Relaxed structures: Pb2Hg2SeTe3

In Pb2Hg2SeTe3, every Pb atom was replaced by Cd, Sn or Eu. Each began in the structure of Pb2Hg2SeTe3, and the atoms and the lattice relaxed within its symmetry.

Pb2Hg2SeTe3 (R-3m), unstable to distortion according to a learned potential, relaxed in PBEsol (VASP):
{"group": "R-3m", "cell": {"a": 4.338, "c": 42.56}, "sites": [["Hg", "6c", 0, 0, 0.3683], ["Pb", "6c", 0, 0, 0.1203], ["Se", "3a", 0, 0, 0], ["Te", "3b", 0, 0, 0.5], ["Te", "6c", 0, 0, 0.2581]]}

Cd2Hg2SeTe3 (R-3m), unstable to distortion according to a learned potential, relaxed in PBEsol (VASP):
{"group": "R-3m", "cell": {"a": 4.187, "c": 41.19}, "sites": [["Cd", "6c", 0, 0, 0.1235], ["Hg", "6c", 0, 0, 0.371], ["Se", "3a", 0, 0, 0], ["Te", "3b", 0, 0, 0.5], ["Te", "6c", 0, 0, 0.2515]]}

Sn2Hg2SeTe3 (R-3m), unstable to distortion according to a learned potential, relaxed in PBEsol (VASP):
{"group": "R-3m", "cell": {"a": 4.276, "c": 42.022}, "sites": [["Hg", "6c", 0, 0, 0.3686], ["Se", "3a", 0, 0, 0], ["Sn", "6c", 0, 0, 0.1214], ["Te", "3b", 0, 0, 0.5], ["Te", "6c", 0, 0, 0.2544]]}

Sn2Hg2SeTe3 (R-3m), held on the lattice of Pb2Hg2SeTe3, relaxed in r2SCAN (VASP):
{"group": "R-3m", "cell": {"a": 4.405, "c": 43.089}, "sites": [["Hg", "6c", 0, 0, 0.3684], ["Se", "3a", 0, 0, 0], ["Sn", "6c", 0, 0, 0.1216], ["Te", "3b", 0, 0, 0.5], ["Te", "6c", 0, 0, 0.2532]]}

Sn2Hg2SeTe3 (R-3m), held on the lattice of Pb2Hg2SeTe3, relaxed in PBEsol (VASP):
{"group": "R-3m", "cell": {"a": 4.338, "c": 42.561}, "sites": [["Hg", "6c", 0, 0, 0.3685], ["Se", "3a", 0, 0, 0], ["Sn", "6c", 0, 0, 0.1214], ["Te", "3b", 0, 0, 0.5], ["Te", "6c", 0, 0, 0.2542]]}
